Trigonal Ba2AlIn3O8 from first principles

Ba2AlIn3O8 was modelled from BaAl2O4 (P6322) by replacing 75% of the Al by In in an ordered pattern.

r2SCAN: meta-GGA DFT (our DFT code), gave the structure
HSE06: hybrid DFT (our DFT code), at the r2SCAN geometry
PBEsol: plane-wave DFT (our DFT code), relaxed for itself

Computing times, on virtual CPUs of a shared AMD EPYC server
Method | k-points | One run
r2SCAN (our DFT code) | 6×6×3 | 1.7 min on 1 CPU
PBEsol (our DFT code) | 6×6×3 | 56 s on 1 CPU
TASK (VASP) | 6×6×3 | not given
HSE06 (our DFT code) | 3×3×2 | 86 s on 1 CPU
HISS+SOC (our DFT code) | 3×3×2 | 3.6 min on 4 CPUs
One run is the wall time to compute the 14-atom cell from scratch, at fixed geometry with those k-points, plus any analysis of its bands, orbitals and charges, which differs between methods.

A machine-learned potential finds that this structure, once disturbed, distorts and gains at least 68 meV per atom.

The crystal is trigonal (P3). Its primitive cell in extended XYZ format, in Å:
14
Lattice="5.6035 0 0 -2.8017 4.8527 0 0 0 9.3268" pbc="T T T"
O 0 3.235 2.438
O 2.802 1.618 6.959
O 3.966 0.001 0.041
O 1.708 3.334 4.637
O 3.62 3.434 0.041
O -0.939 4.665 4.637
O 0.82 1.418 0.041
O -0.768 1.707 4.637
In 0 3.235 0.429
In 2.802 1.618 4.955
In 2.802 1.618 8.96
Al 0 3.235 4.165
Ba 0 0 2.394
Ba 0 0 6.963

Al has 4 O at 1.73 to 1.77 Å; In has 4 O at 2.00 to 2.06 Å.

At 0 K, r2SCAN finds it unstable, with imaginary vibration at the zone centre (down to 125i cm⁻¹).

Property | r2SCAN | HSE06 | PBEsol
Band gap (eV) | 2.23 | 3.21 | 1.72
Formation energy (eV/atom) | −2.279 | n/a | −2.078
Volume per atom (Å³) | 18.12 | n/a | 17.83
Harmonic-mean electron mass (m_e) | 0.363 | n/a | 0.317
Harmonic-mean hole mass (m_e) | 1.01 | n/a | 0.89
Mean electronic permittivity | 3.43 | n/a | 3.84

In r2SCAN the gap is direct; the valence edge is mainly O p; the conduction edge is mainly Ba s and In s.